Crystal record: TiWAl4 (Amm2)

The starting structure is that of TiAl2 (Cmmm), with 1/2 of the Ti replaced by W in one ordered arrangement.

How was it computed?
The geometry is from PBE (420 eV cutoff) under symmetry constraints. Values from the machine-learned potential PET-OMat-S and r2SCAN follow a separate relaxation.

Computing times, on virtual CPUs of a shared Intel Xeon (Granite Rapids) server
Method | k-points | One run
PBE | 9×10×10 | 74 s on 1 CPU
r2SCAN | 9×10×10 | 2.6 min on 1 CPU
PET-OMat-S | n/a | under 1 s on 1 CPU
One run is the wall time to compute the 6-atom cell from scratch, at fixed geometry with those k-points, plus any analysis of its bands, orbitals and charges, which differs between methods.

The density of states is a broadened average over interpolated bands, and can be 20% or more from the value at the Fermi level itself. The k-mesh alone can make changes of about 3% in the density of states, so its trend here is hardly resolved.

What does the calculation predict?
Formation energy (eV/atom): PBE gives −0.210, PET-OMat-S gives −0.213, r2SCAN gives −0.241
Bulk modulus (GPa): PBE gives 131, PET-OMat-S gives 124
Density of states within 0.4 eV of E_F (states/eV per atom): PBE gives 0.58, r2SCAN gives 0.52
Shear modulus (GPa): PBE gives 62, PET-OMat-S gives 65

What is known of its stability?
At 0 K, PBE finds no imaginary vibration at the zone centre, though PET-OMat-S finds it unstable, with imaginary vibration in a supercell of 48 atoms (down to 25i cm⁻¹).

Where are the atoms?
{"space_group": "Amm2 (No. 38)", "abc_angstrom": [4.049, 3.853, 11.96], "angles": [90, 90, 90], "sites": [["Al", "2a", 0, 0, 0.4989], ["Al", "2b", 0.5, 0, 0.9964], ["Al", "2b", 0.5, 0, 0.6732], ["Al", "2b", 0.5, 0, 0.3281], ["Ti", "2a", 0, 0, 0.1593], ["W", "2a", 0, 0, 0.8439]]}